Mn2Co4GaPb (R-3m)

This crystal was modelled from Mn2Co4GaSi (R-3m; itself made from Co2MnGa by substitution) by replacing Si by Pb.

The geometry is from PBEsol (420 eV cutoff) under symmetry constraints. Single-point runs followed with r2SCAN. Values from the machine-learned potential MACE-MPA-0 follow a separate relaxation.

Computing times, on virtual CPUs of a shared Intel Xeon (Granite Rapids) server
Method | k-points | One run
PBEsol | 10×10×10 | 2 min on 4 CPUs
r2SCAN | 10×10×10 | 91 s on 6 CPUs
MACE-MPA-0 | n/a | under 1 s on 1 CPU
One run is the wall time to compute the 8-atom cell from scratch, at fixed geometry with those k-points, plus any analysis of its bands, orbitals and charges, which differs between methods.

The density of states is a broadened average over interpolated bands, and can be 20% or more from the value at the Fermi level itself. The formation energy's elemental references include antiferromagnetic fcc Mn. Bulk Mn2Co4GaPb was computed with parallel spins. At its relaxed geometry under PBEsol, one antiparallel start ends about 55 meV per magnetic atom higher, and no other order was tried.

Property | Method and value
Formation energy (eV/atom) | PBEsol gives 0.029, MACE-MPA-0 gives 0.009
Spin moment per atom (μB) | PBEsol gives 1.15, r2SCAN gives 1.23
Volume per atom (Å³) | PBEsol gives 12.38, MACE-MPA-0 gives 13.18
Bulk modulus (GPa) | MACE-MPA-0 gives 157
Density of states at E_F (states/eV per atom) | PBEsol gives 0.47, r2SCAN gives 0.56

It has no band gap in PBEsol, and the states at the Fermi level are mainly Co d and Mn d.

At 0 K, MACE-MPA-0 finds no imaginary vibration in a supercell of 32 atoms. In PBEsol it is unstable against its elements.

The crystal is trigonal (R-3m). Its primitive cell in POSCAR format:
Mn2Co4GaPb
1.0
2.0507 3.5519 0
4.1014 0 0
2.0507 -1.184 -6.7961
Pb Mn Co Ga
1 2 4 1
Direct
0 0 0
0.2458 0.5084 0.7375
0.7542 0.4916 0.2625
0.6182 0.7636 0.8546
0.871 0.258 0.613
0.129 0.742 0.387
0.3818 0.2364 0.1454
0.5 0 0.5